Relaxed structures: NbW4CrN6

One point defect at a time was put into NbW4CrN6: N vacancy (next to 6 W); W vacancy (site 1 of 2). The perfect cell has 48 atoms. Its lattice was held, and the atoms relaxed.

NbW4CrN6 (P-6m2), spin-polarized, not the ground state, relaxed in r2SCAN:
{"group": "P-6m2", "cell": {"a": 2.883, "c": 17.046}, "sites": [["Cr", "1a", 0, 0, 0], ["N", "2i", "2/3", "1/3", 0.0865], ["N", "2i", "2/3", "1/3", 0.2467], ["N", "2i", "2/3", "1/3", 0.4105], ["Nb", "1b", 0, 0, 0.5], ["W", "2g", 0, 0, 0.1629], ["W", "2g", 0, 0, 0.3305]]}

A neutral N vacancy (next to 6 W) in NbW4CrN6 (P-6m2), 48-atom cell, spin-polarized, not the ground state, relaxed in r2SCAN (doubtful: the cells may differ in a second way, such as a distortion that only some of them made, so their differences needn't come from the stated change):
{"group": "P3m1", "cell": {"a": 5.766, "c": 17.046}, "sites": [["Cr", "1c", "2/3", "1/3", 0.9904], ["Cr", "3d", 0.1836, 0.3672, 0.9967], ["N", "1a", 0, 0, 0.091], ["N", "1a", 0, 0, 0.2483], ["N", "1a", 0, 0, 0.4112], ["N", "1a", 0, 0, 0.5906], ["N", "1a", 0, 0, 0.9118], ["N", "3d", 0.0006, 0.5003, 0.7529], ["N", "3d", 0.5001, 0.0002, 0.0852], ["N", "3d", 0.5002, 0.0004, 0.4115], ["N", "3d", 0.5005, 0.001, 0.2464], ["N", "3d", 0.5021, 0.0043, 0.588], ["N", "3d", 0.5035, 0.007, 0.9173], ["Nb", "1c", "2/3", "1/3", 0.5008], ["Nb", "3d", 0.167, 0.3339, 0.5011], ["W", "1c", "2/3", "1/3", 0.1607], ["W", "1c", "2/3", "1/3", 0.3302], ["W", "1c", "2/3", "1/3", 0.6699], ["W", "1c", "2/3", "1/3", 0.8373], ["W", "3d", 0.1635, 0.3271, 0.8357], ["W", "3d", 0.1648, 0.3295, 0.6712], ["W", "3d", 0.1663, 0.3326, 0.163], ["W", "3d", 0.1682, 0.3364, 0.3313]]}

A neutral N vacancy (next to 6 W) in NbW4CrN6 (P-6m2), 48-atom cell, spin-polarized, not the ground state, relaxed in PBEsol (doubtful):
{"group": "P3m1", "cell": {"a": 5.692, "c": 16.849}, "sites": [["Cr", "1c", "2/3", "1/3", 0.9968], ["Cr", "3d", 0.1733, 0.3465, 0.9996], ["N", "1a", 0, 0, 0.0795], ["N", "1a", 0, 0, 0.2449], ["N", "1a", 0, 0, 0.4124], ["N", "1a", 0, 0, 0.5912], ["N", "1a", 0, 0, 0.9172], ["N", "3d", 0.0005, 0.5002, 0.0793], ["N", "3d", 0.0005, 0.5003, 0.4122], ["N", "3d", 0.0008, 0.5004, 0.2446], ["N", "3d", 0.0019, 0.5009, 0.7552], ["N", "3d", 0.5011, 0.0022, 0.9198], ["N", "3d", 0.5015, 0.003, 0.5889], ["Nb", "1c", "2/3", "1/3", 0.5005], ["Nb", "3d", 0.1667, 0.3334, 0.5011], ["W", "1c", "2/3", "1/3", 0.159], ["W", "1c", "2/3", "1/3", 0.3293], ["W", "1c", "2/3", "1/3", 0.6708], ["W", "1c", "2/3", "1/3", 0.8393], ["W", "3d", 0.1646, 0.3291, 0.8387], ["W", "3d", 0.165, 0.33, 0.6723], ["W", "3d", 0.1667, 0.3333, 0.3298], ["W", "3d", 0.1668, 0.3336, 0.1593]]}
